Relaxed structures: InSiS3

In InSiS3, every In atom was replaced by Al or Tl. Each began in the structure of InSiS3, and the atoms and the lattice relaxed within its symmetry.

AlSiS3 (P-31m), relaxed in rVV10 (our DFT code):
{"group": "P-31m", "cell": {"a": 6.008, "c": 6.399}, "sites": [["Al", "2c", "1/3", "2/3", 0], ["S", "6k", 0, 0.3525, 0.2436], ["Si", "2e", 0, 0, 0.1738]]}

AlSiS3 (P-31m), relaxed in r2SCAN+D4 (VASP):
{"group": "P-31m", "cell": {"a": 5.928, "c": 6.426}, "sites": [["Al", "2c", "1/3", "2/3", 0], ["S", "6k", 0, 0.3524, 0.2388], ["Si", "2e", 0, 0, 0.1712]]}

TlSiS3 (P-31m), relaxed in rVV10 (our DFT code):
{"group": "P-31m", "cell": {"a": 6.452, "c": 6.518}, "sites": [["S", "6k", 0, 0.3192, 0.2744], ["Si", "2e", 0, 0, 0.1791], ["Tl", "2c", "1/3", "2/3", 0]]}

TlSiS3 (P-31m), relaxed in LDA (GPAW):
{"group": "P-31m", "cell": {"a": 6.248, "c": 6.302}, "sites": [["S", "6k", 0, 0.3267, 0.2756], ["Si", "2e", 0, 0, 0.1813], ["Tl", "2c", "1/3", "2/3", 0]]}

TlSiS3 (P-31m), relaxed in r2SCAN+D4 (VASP):
{"group": "P-31m", "cell": {"a": 6.327, "c": 6.582}, "sites": [["S", "6k", 0, 0.3224, 0.2649], ["Si", "2e", 0, 0, 0.1747], ["Tl", "2c", "1/3", "2/3", 0]]}

TlSiS3 (P-31m), relaxed in rev-vdW-DF2 (CP2K):
{"group": "P-31m", "cell": {"a": 6.382, "c": 6.512}, "sites": [["S", "6k", 0, 0.3214, 0.274], ["Si", "2e", 0, 0, 0.1779], ["Tl", "2c", "1/3", "2/3", 0]]}

AlSiS3 (P-31m), held on the lattice of InSiS3, relaxed in HSE06+D3 (VASP):
{"group": "P-31m", "cell": {"a": 6.19, "c": 6.709}, "sites": [["Al", "2c", "1/3", "2/3", 0], ["S", "6k", 0, 0.3452, 0.2227], ["Si", "2e", 0, 0, 0.1637]]}

AlSiS3 (P-31m), held on the lattice of InSiS3, relaxed in rVV10 (our DFT code):
{"group": "P-31m", "cell": {"a": 6.308, "c": 6.522}, "sites": [["Al", "2c", "1/3", "2/3", 0], ["S", "6k", 0, 0.3449, 0.234], ["Si", "2e", 0, 0, 0.1708]]}

AlSiS3 (P-31m), held on the lattice of InSiS3, relaxed in r2SCAN+D3(BJ) (our DFT code):
{"group": "P-31m", "cell": {"a": 6.203, "c": 6.535}, "sites": [["Al", "2c", "1/3", "2/3", 0], ["S", "6k", 0, 0.3455, 0.2294], ["Si", "2e", 0, 0, 0.1684]]}

AlSiS3 (P-31m), held on the lattice of InSiS3, relaxed in LDA (GPAW):
{"group": "P-31m", "cell": {"a": 6.136, "c": 6.341}, "sites": [["Al", "2c", "1/3", "2/3", 0], ["S", "6k", 0, 0.3488, 0.2361], ["Si", "2e", 0, 0, 0.1735]]}

AlSiS3 (P-31m), held on the lattice of InSiS3, relaxed in r2SCAN+D4 (VASP):
{"group": "P-31m", "cell": {"a": 6.209, "c": 6.576}, "sites": [["Al", "2c", "1/3", "2/3", 0], ["S", "6k", 0, 0.3452, 0.2277], ["Si", "2e", 0, 0, 0.1673]]}

AlSiS3 (P-31m), held on the lattice of InSiS3, relaxed in rev-vdW-DF2 (CP2K):
{"group": "P-31m", "cell": {"a": 6.248, "c": 6.499}, "sites": [["Al", "2c", "1/3", "2/3", 0], ["S", "6k", 0, 0.3464, 0.2351], ["Si", "2e", 0, 0, 0.1704]]}
